Relaxed structures: Co8Ni

In Co8Ni, every Ni atom was replaced by Ru or Pt. Each began in the structure of Co8Ni, and the atoms and the lattice relaxed within its symmetry.

Co8Ni (I4/mmm), spin-polarized, relaxed in r2SCAN+rVV10:
{"group": "I4/mmm", "cell": {"a": 7.418, "c": 3.493}, "sites": [["Co", "8h", 0.1667, 0.1667, 0.5], ["Co", "8i", 0, 0.3331, 0], ["Ni", "2a", 0, 0, 0]]}

Co8Ni (I4/mmm), spin-polarized, relaxed in HSE06:
{"group": "I4/mmm", "cell": {"a": 7.615, "c": 3.533}, "sites": [["Co", "8h", 0.1656, 0.1656, 0.5], ["Co", "8i", 0, 0.3336, 0], ["Ni", "2a", 0, 0, 0]]}

Co8Ni (I4/mmm), spin-polarized, relaxed in HSE12s (doubtful: it relaxed to a cell whose proportions differ from the given one's by over 8%):
{"group": "I4/mmm", "cell": {"a": 8.166, "c": 3.355}, "sites": [["Co", "8h", 0.1649, 0.1649, 0.5], ["Co", "8i", 0, 0.3314, 0], ["Ni", "2a", 0, 0, 0]]}

Co8Ru (I4/mmm), spin-polarized, relaxed in r2SCAN+rVV10:
{"group": "I4/mmm", "cell": {"a": 7.527, "c": 3.558}, "sites": [["Co", "8h", 0.1712, 0.1712, 0.5], ["Co", "8i", 0, 0.3384, 0], ["Ru", "2a", 0, 0, 0]]}

Co8Ru (I4/mmm), spin-polarized, relaxed in HSE06:
{"group": "I4/mmm", "cell": {"a": 7.695, "c": 3.571}, "sites": [["Co", "8h", 0.1694, 0.1694, 0.5], ["Co", "8i", 0, 0.337, 0], ["Ru", "2a", 0, 0, 0]]}

Co8Pt (I4/mmm), spin-polarized, relaxed in r2SCAN+rVV10:
{"group": "I4/mmm", "cell": {"a": 7.575, "c": 3.544}, "sites": [["Co", "8h", 0.1725, 0.1725, 0.5], ["Co", "8i", 0, 0.3384, 0], ["Pt", "2a", 0, 0, 0]]}

Co8Pt (I4/mmm), spin-polarized, relaxed in HSE06 (doubtful: the cells may differ in a second way, such as a distortion that only some of them made, so their differences needn't come from the stated change):
{"group": "I4/mmm", "cell": {"a": 7.948, "c": 3.534}, "sites": [["Co", "8h", 0.1678, 0.1678, 0.5], ["Co", "8i", 0, 0.3335, 0], ["Pt", "2a", 0, 0, 0]]}

Co8Pt (I4/mmm), spin-polarized, relaxed in HSE12s (doubtful: it relaxed to a cell whose proportions differ from the given one's by over 8%):
{"group": "I4/mmm", "cell": {"a": 8.3, "c": 3.41}, "sites": [["Co", "8h", 0.1712, 0.1712, 0.5], ["Co", "8i", 0, 0.3307, 0], ["Pt", "2a", 0, 0, 0]]}

Co8Pt (I4/mmm), held on the lattice of Co8Ni, spin-polarized, relaxed in r2SCAN:
{"group": "I4/mmm", "cell": {"a": 7.448, "c": 3.503}, "sites": [["Co", "8h", 0.1733, 0.1733, 0.5], ["Co", "8i", 0, 0.3391, 0], ["Pt", "2a", 0, 0, 0]]}

Co8Pt (I4/mmm), held on the lattice of Co8Ni, spin-polarized, relaxed in PBEsol:
{"group": "I4/mmm", "cell": {"a": 7.345, "c": 3.472}, "sites": [["Co", "8h", 0.1733, 0.1733, 0.5], ["Co", "8i", 0, 0.3395, 0], ["Pt", "2a", 0, 0, 0]]}

Co8Pt (I4/mmm), held on the lattice of Co8Ni, spin-polarized, relaxed in r2SCAN+rVV10:
{"group": "I4/mmm", "cell": {"a": 7.418, "c": 3.493}, "sites": [["Co", "8h", 0.1734, 0.1734, 0.5], ["Co", "8i", 0, 0.3392, 0], ["Pt", "2a", 0, 0, 0]]}

Co8Pt (I4/mmm), held on the lattice of Co8Ni, spin-polarized, relaxed in HSE06:
{"group": "I4/mmm", "cell": {"a": 7.616, "c": 3.533}, "sites": [["Co", "8h", 0.1691, 0.1691, 0.5], ["Co", "8i", 0, 0.3372, 0], ["Pt", "2a", 0, 0, 0]]}

Co8Pt (I4/mmm), held on the lattice of Co8Ni, spin-polarized, relaxed in HSE12s (doubtful: it relaxed to a cell whose proportions differ from the given one's by over 8%):
{"group": "I4/mmm", "cell": {"a": 8.164, "c": 3.356}, "sites": [["Co", "8h", 0.1723, 0.1723, 0.5], ["Co", "8i", 0, 0.3311, 0], ["Pt", "2a", 0, 0, 0]]}
